Crystal record: Y3Co6Sb5 (Pmmn)

The starting structure is that of Nd3Pd6Sb5 (Pmmn), with Pd replaced by Co, and Nd replaced by Y.

Method
VASP relaxed the atoms and the lattice in PBE, with PBE PAW potentials (Co, Y_sv, Sb), a 520 eV cutoff, Gaussian smearing of 0.1 eV and 6×2×3 k-points along the computed cell's own vectors. The spins are collinear and spin–orbit coupling is left out, so no moment has an orbital part. An atom's moment is the part within a sphere round it, so the atoms' moments needn't add up to the cell's. In a test, such moments on V to Ni lay typically 0.2 to 0.4 μB from measured ordered moments. In a test, a search of spin orders like the one below ended with antiparallel spins for three in four known antiferromagnets, and with parallel ones for seven in eight ferromagnets.

Computing times, on virtual CPUs of a shared server
Method | k-points | Work | Runs | Total CPU time
PBE (VASP) | 6×2×3 | 1 cell of 28 atoms, relaxed | 6 | 11 h
A total includes any relaxation, mostly from another method's geometry, and further runs for band edges, spin states, other properties or references, whose cells and meshes can differ.

The PBE formation energy is against the pure elements, each relaxed by the same method, and has no fitted corrections. In a test on known compounds, such values lay typically 0.05 eV per atom from measured enthalpies, and over 0.18 in one case of ten. It doesn't show whether the crystal is stable against other compounds.

Structure
The crystal is orthorhombic, Pmmn (No. 59, origin choice 1), with a = 4.231 Å, b = 12.555 Å, c = 9.820 Å. These and the sites are of the conventional cell, and the computed one has 28 atoms.

Element | Site | Position | Spin moment in PBE (μB)
Co | 4e | 0, 0.3366, 0.0028 | 0.65
Co | 2a | 0, 0, 0.9903 | 0.63
Co | 4e | 0, 0.1726, 0.3870 | 0.32
Co | 2a | 0, 0, 0.4957 | 1.24
Y | 2b | 1/2, 0, 0.2479 | −0.02
Y | 4e | 0, 0.1764, 0.7507 | −0.02
Sb | 4e | 0, 0.3651, 0.4817 | −0.01
Sb | 4e | 0, 0.1645, 0.1347 | 0.00
Sb | 2b | 0, 1/2, 0.1530 | 0.00

Results
Net spin moment of the 28-atom cell: PBE gives 7.09 μB
Formation energy: PBE gives −0.467 eV/atom
Volume: PBE gives 18.63 Å³ per atom

In PBE the state given has parallel spins, and no gap or one of under 0.1 eV. Its spins started with sizes of 2.5 μB on Co. The crystal was first relaxed from a start with parallel spins, and two other patterns of signs were then tried at that geometry. The first state is the one given. The nearest other had antiparallel spins that don't cancel, with a net moment of 3.24 μB for this cell, and lay 4 meV per atom of Co above it. So small a difference leaves the true order open. The relaxation kept the symmetry of the atoms and their starting spins. Any distortions of under 0.02 Å were then averaged out.